Relaxed structures: Al8C3N4

One point defect at a time was put into Al8C3N4: Al-on-C antisite (6-fold site); N vacancy (site 2 of 2). The perfect cell has 45 atoms. Its lattice was held, and the atoms relaxed.

Al8C3N4 (R-3m), relaxed in PBEsol (VASP):
{"group": "R-3m", "cell": {"a": 3.216, "c": 55.456}, "sites": [["Al", "6c", 0, 0, 0.0627], ["Al", "6c", 0, 0, 0.1501], ["Al", "6c", 0, 0, 0.2252], ["Al", "6c", 0, 0, 0.3157], ["C", "3a", 0, 0, 0], ["C", "6c", 0, 0, 0.19], ["N", "6c", 0, 0, 0.0959], ["N", "6c", 0, 0, 0.2825]]}

A neutral Al-on-C antisite (6-fold site) in Al8C3N4 (R-3m), 45-atom cell, relaxed in PBEsol (VASP):
{"group": "C2/m", "cell": {"a": 5.57, "b": 9.648, "c": 18.578, "beta": 95.74}, "sites": [["Al", "2a", 0, 0, 0], ["Al", "4i", 0.0616, 0, 0.1846], ["Al", "4i", 0.1436, 0.5, 0.0576], ["Al", "4i", 0.1509, 0, 0.4516], ["Al", "4i", 0.222, 0, 0.6752], ["Al", "8j", 0.0644, 0.3333, 0.1933], ["Al", "8j", 0.1499, 0.3332, 0.45], ["Al", "8j", 0.207, 0.1878, 0.0576], ["Al", "8j", 0.2265, 0.3348, 0.6751], ["C", "4g", 0, 0.3333, 0], ["C", "4i", 0.1886, 0, 0.5693], ["C", "8j", 0.1903, 0.3339, 0.5692], ["N", "4i", 0.0956, 0, 0.2868], ["N", "4i", 0.206, 0.5, 0.1578], ["N", "8j", 0.0975, 0.3333, 0.2926], ["N", "8j", 0.2259, 0.1733, 0.1578]]}

A neutral N vacancy (site 2 of 2) in Al8C3N4 (R-3m), 45-atom cell, relaxed in PBEsol (VASP):
44
Lattice="-4.8241 -2.7852 0 4.8241 -2.7852 0 1.608 0.9284 18.4852" pbc="T T T"
C -1.608 -2.785 0.004
C 1.608 -2.785 0.004
Al -3.227 -1.863 0.966
Al 3.227 -1.863 0.966
Al 0 -1.844 0.966
N -3.222 -1.86 2.836
N 3.223 -1.86 2.837
N 0 -1.849 2.837
Al -1.608 -2.785 3.419
Al 1.608 -2.785 3.419
Al 0 0 3.549
N -1.608 -2.785 5.28
N 1.608 -2.785 5.28
Al 0 -2.019 6.037
Al -3.077 -1.776 6.037
Al 3.076 -1.775 6.037
C -3.215 -1.856 7.925
C 0 -1.859 7.925
C 3.214 -1.856 7.925
Al 0 0 8.313
Al -1.608 -2.785 8.369
Al 1.608 -2.785 8.369
Al -3.224 -1.861 10.217
Al 3.224 -1.861 10.217
Al 0 -1.848 10.217
C -1.608 -2.785 10.518
C 1.608 -2.785 10.518
C 0 0 10.533
Al -1.608 -2.785 12.485
Al 1.608 -2.785 12.485
Al 0 0 12.49
N -3.214 -1.856 13.147
N 0 -1.859 13.146
N 3.214 -1.856 13.146
Al -3.215 -1.856 15.006
Al 0 -1.858 15.004
Al 3.215 -1.856 15.004
N -1.607 -2.786 15.645
N 1.608 -2.784 15.645
N -0.001 0 15.644
Al -1.605 -2.787 17.503
Al 1.608 -2.781 17.503
Al -0.003 -0.002 17.502
C -3.216 -1.857 18.477
